Relaxed structures: ZnVAlO4

In ZnVAlO4, one V atom in 4 was replaced by Mg, Ti or Mn. All runs used one cell of 28 atoms, in which the atoms and the lattice relaxed.

Mg substituting for V in ZnVAlO4 (Imma), 1 in 4, spin-polarized, relaxed in r2SCAN:
{"group": "P2/m", "cell": {"a": 5.813, "b": 5.756, "c": 8.322, "beta": 90.11}, "sites": [["Al", "4o", 0.2513, 0.2485, 0.2482], ["Mg", "1d", 0.5, 0, 0], ["O", "2m", 0.0249, 0, 0.2405], ["O", "2m", 0.4633, 0, 0.2445], ["O", "2n", 0.0275, 0.5, 0.2621], ["O", "2n", 0.4666, 0.5, 0.2542], ["O", "4o", 0.2359, 0.2335, 0.0204], ["O", "4o", 0.2507, 0.2662, 0.4799], ["V", "1a", 0, 0, 0], ["V", "1f", 0, 0.5, 0.5], ["V", "1h", 0.5, 0.5, 0.5], ["Zn", "2m", 0.2567, 0, 0.6284], ["Zn", "2n", 0.2495, 0.5, 0.8757]]}

Mg substituting for V in ZnVAlO4 (Imma), 1 in 4, spin-polarized, relaxed in PBEsol:
{"group": "P2/m", "cell": {"a": 5.771, "b": 5.765, "c": 8.332, "beta": 90.27}, "sites": [["Al", "4o", 0.2499, 0.2481, 0.2484], ["Mg", "1d", 0.5, 0, 0], ["O", "2m", 0.0244, 0, 0.2409], ["O", "2m", 0.4637, 0, 0.2456], ["O", "2n", 0.029, 0.5, 0.2619], ["O", "2n", 0.4712, 0.5, 0.2594], ["O", "4o", 0.2377, 0.2344, 0.021], ["O", "4o", 0.2491, 0.2669, 0.4814], ["V", "1a", 0, 0, 0], ["V", "1f", 0, 0.5, 0.5], ["V", "1h", 0.5, 0.5, 0.5], ["Zn", "2m", 0.256, 0, 0.6285], ["Zn", "2n", 0.2483, 0.5, 0.8771]]}

Ti substituting for V in ZnVAlO4 (Imma), 1 in 4, spin-polarized, relaxed in r2SCAN:
{"group": "P2/m", "cell": {"a": 5.807, "b": 5.771, "c": 8.412, "beta": 90.27}, "sites": [["Al", "4o", 0.2486, 0.2525, 0.7496], ["O", "2m", 0.0362, 0, 0.7559], ["O", "2m", 0.4771, 0, 0.7637], ["O", "2n", 0.0303, 0.5, 0.7455], ["O", "2n", 0.4672, 0.5, 0.7451], ["O", "4o", 0.2511, 0.2629, 0.5244], ["O", "4o", 0.2544, 0.2357, 0.9789], ["Ti", "1d", 0.5, 0, 0], ["V", "1a", 0, 0, 0], ["V", "1f", 0, 0.5, 0.5], ["V", "1h", 0.5, 0.5, 0.5], ["Zn", "2m", 0.2442, 0, 0.3767], ["Zn", "2n", 0.2507, 0.5, 0.1278]]}

Ti substituting for V in ZnVAlO4 (Imma), 1 in 4, spin-polarized, relaxed in PBEsol:
{"group": "P2/m", "cell": {"a": 5.739, "b": 5.801, "c": 8.395, "beta": 90.08}, "sites": [["Al", "4o", 0.2487, 0.2517, 0.7492], ["O", "2m", 0.0325, 0, 0.7582], ["O", "2m", 0.4755, 0, 0.7619], ["O", "2n", 0.0286, 0.5, 0.742], ["O", "2n", 0.4704, 0.5, 0.7413], ["O", "4o", 0.2505, 0.2628, 0.5224], ["O", "4o", 0.2527, 0.238, 0.9781], ["Ti", "1d", 0.5, 0, 0], ["V", "1a", 0, 0, 0], ["V", "1f", 0, 0.5, 0.5], ["V", "1h", 0.5, 0.5, 0.5], ["Zn", "2m", 0.2461, 0, 0.3772], ["Zn", "2n", 0.25, 0.5, 0.1255]]}

Mn substituting for V in ZnVAlO4 (Imma), 1 in 4, spin-polarized, relaxed in r2SCAN:
{"group": "P2/m", "cell": {"a": 5.797, "b": 5.739, "c": 8.428, "beta": 90.21}, "sites": [["Al", "4o", 0.2501, 0.2476, 0.2526], ["Mn", "1d", 0.5, 0, 0], ["O", "2m", 0.0298, 0, 0.2427], ["O", "2m", 0.4668, 0, 0.2502], ["O", "2n", 0.0341, 0.5, 0.254], ["O", "2n", 0.4733, 0.5, 0.2616], ["O", "4o", 0.247, 0.2651, 0.479], ["O", "4o", 0.2547, 0.2316, 0.0221], ["V", "1a", 0, 0, 0], ["V", "1f", 0, 0.5, 0.5], ["V", "1h", 0.5, 0.5, 0.5], ["Zn", "2m", 0.2496, 0, 0.6256], ["Zn", "2n", 0.2502, 0.5, 0.8733]]}

Mn substituting for V in ZnVAlO4 (Imma), 1 in 4, spin-polarized, relaxed in PBEsol:
{"group": "P2/m", "cell": {"a": 5.769, "b": 5.76, "c": 8.387, "beta": 90.1}, "sites": [["Al", "4o", 0.25, 0.2489, 0.2508], ["Mn", "1d", 0.5, 0, 0], ["O", "2m", 0.0282, 0, 0.2418], ["O", "2m", 0.4681, 0, 0.2459], ["O", "2n", 0.0295, 0.5, 0.2593], ["O", "2n", 0.4709, 0.5, 0.2589], ["O", "4o", 0.2469, 0.2337, 0.0218], ["O", "4o", 0.2496, 0.2653, 0.4798], ["V", "1a", 0, 0, 0], ["V", "1f", 0, 0.5, 0.5], ["V", "1h", 0.5, 0.5, 0.5], ["Zn", "2m", 0.2506, 0, 0.6261], ["Zn", "2n", 0.2499, 0.5, 0.8748]]}
